Computed properties of YScInAlN4 (Pm)

This crystal was built from YSc2AlN4 (R3m; itself made from ScN by substitution) by replacing 50% of the Sc by In in an ordered pattern.

PBEsol: plane-wave DFT (VASP), gave the structure
PBEsol0: hybrid DFT (VASP), at the PBEsol geometry
PET-MAD-S 1.6: machine-learned potential, relaxed for itself

Computing times, on virtual CPUs of a shared server
Method | k-points | One run
PBEsol (VASP) | 8×5×3 | 2.9 min on 4 CPUs
r2SCAN (VASP) | 8×5×3 | 5.4 min on 4 CPUs
PBEsol0 (VASP) | 5×3×2 | 13 min on 16 CPUs
PET-MAD-S 1.6 | n/a | under 1 s on 1 CPU
One run is the wall time to compute the 16-atom cell from scratch, at fixed geometry with those k-points, plus any analysis of its bands, orbitals and charges, which differs between methods.

The crystal is monoclinic (Pm). Its primitive cell in POSCAR format:
YScInAlN4
1.0
3.2098 0 0
0 -5.5574 -0.0164
0 1.8218 -10.4062
N Al In Sc Y
8 2 2 2 2
Direct
0.5 0.8672 0.1036
0 0.3687 0.1022
0 0.1326 0.3748
0.5 0.6132 0.3794
0 0.8799 0.6319
0.5 0.3763 0.6333
0.5 0.1368 0.8881
0 0.6322 0.8926
0 0.9988 0.9947
0.5 0.4998 0.9956
0.5 0.0005 0.5012
0.5 0.7519 0.7582
0 0.4999 0.5067
0 0.2506 0.7588
0 0.7453 0.2401
0.5 0.2463 0.2388

At 0 K, PET-MAD-S 1.6 finds no imaginary vibration in a supercell of 32 atoms. Its PBEsol energy of mixing from YSc2AlN4 and YIn2AlN4 in the R3m structure is +26 meV/atom.

Property | Method and value
Band gap (eV) | PBEsol gives 0.96, PBEsol0 gives 2.74
Formation energy (eV/atom) | PBEsol gives −1.162, PET-MAD-S 1.6 gives −1.278
Volume per atom (Å³) | PBEsol gives 11.61, PET-MAD-S 1.6 gives 11.68
Bulk modulus (GPa) | PET-MAD-S 1.6 gives 193
Harmonic-mean electron mass (m_e) | PBEsol gives 0.340
Harmonic-mean hole mass (m_e) | PBEsol gives 0.46

In PBEsol the gap is direct in this ordered cell; the valence edge is mainly N p; the conduction edge is mainly Sc d and Y d.